Relaxed structures: Hf3ZrO8

In Hf3ZrO8, one Zr atom in 4 was replaced by Y or In. All runs used one cell of 48 atoms, in which the atoms and the lattice relaxed.

Y substituting for Zr in Hf3ZrO8 (P-42m), 1 in 4, spin-polarized, relaxed in r2SCAN:
{"group": "I-42m", "cell": {"a": 10.192, "c": 10.4}, "sites": [["Hf", "8i", 0.2493, 0.2493, 0.9981], ["Hf", "16j", 0.0013, 0.2485, 0.7489], ["O", "8i", 0.1186, 0.1186, 0.6477], ["O", "8i", 0.1269, 0.1269, 0.1519], ["O", "8i", 0.1285, 0.1285, 0.3992], ["O", "8i", 0.1333, 0.1333, 0.8895], ["O", "16j", 0.1181, 0.3817, 0.8455], ["O", "16j", 0.1261, 0.3699, 0.5961], ["Y", "2a", 0, 0, 0], ["Zr", "2b", 0, 0, 0.5], ["Zr", "4c", 0, 0.5, 0]]}

Y substituting for Zr in Hf3ZrO8 (P-42m), 1 in 4, spin-polarized, relaxed in PBEsol:
{"group": "I-42m", "cell": {"a": 10.16, "c": 10.313}, "sites": [["Hf", "8i", 0.2493, 0.2493, 0.9984], ["Hf", "16j", 0.0011, 0.2488, 0.7489], ["O", "8i", 0.1184, 0.1184, 0.6459], ["O", "8i", 0.1266, 0.1266, 0.1501], ["O", "8i", 0.1286, 0.1286, 0.3975], ["O", "8i", 0.1332, 0.1332, 0.888], ["O", "16j", 0.1177, 0.3819, 0.8482], ["O", "16j", 0.1262, 0.3698, 0.5987], ["Y", "2a", 0, 0, 0], ["Zr", "2b", 0, 0, 0.5], ["Zr", "4c", 0, 0.5, 0]]}

In substituting for Zr in Hf3ZrO8 (P-42m), 1 in 4, spin-polarized, relaxed in r2SCAN:
{"group": "I-42m", "cell": {"a": 10.171, "c": 10.418}, "sites": [["Hf", "8i", 0.2462, 0.2462, 0.9984], ["Hf", "16j", 0.0011, 0.2485, 0.2531], ["In", "2a", 0, 0, 0], ["O", "8i", 0.1188, 0.1188, 0.6515], ["O", "8i", 0.1251, 0.1251, 0.8959], ["O", "8i", 0.1282, 0.1282, 0.403], ["O", "8i", 0.1344, 0.1344, 0.155], ["O", "16j", 0.1207, 0.3743, 0.8456], ["O", "16j", 0.121, 0.3688, 0.5956], ["Zr", "2b", 0, 0, 0.5], ["Zr", "4c", 0, 0.5, 0]]}

In substituting for Zr in Hf3ZrO8 (P-42m), 1 in 4, spin-polarized, relaxed in PBEsol:
{"group": "I-42m", "cell": {"a": 10.141, "c": 10.344}, "sites": [["Hf", "8i", 0.2468, 0.2468, 0.9988], ["Hf", "16j", 0.0008, 0.2488, 0.2526], ["In", "2a", 0, 0, 0], ["O", "8i", 0.1202, 0.1202, 0.6498], ["O", "8i", 0.1251, 0.1251, 0.8944], ["O", "8i", 0.1275, 0.1275, 0.4015], ["O", "8i", 0.1344, 0.1344, 0.1536], ["O", "16j", 0.1213, 0.3699, 0.5976], ["O", "16j", 0.1214, 0.3741, 0.8478], ["Zr", "2b", 0, 0, 0.5], ["Zr", "4c", 0, 0.5, 0]]}
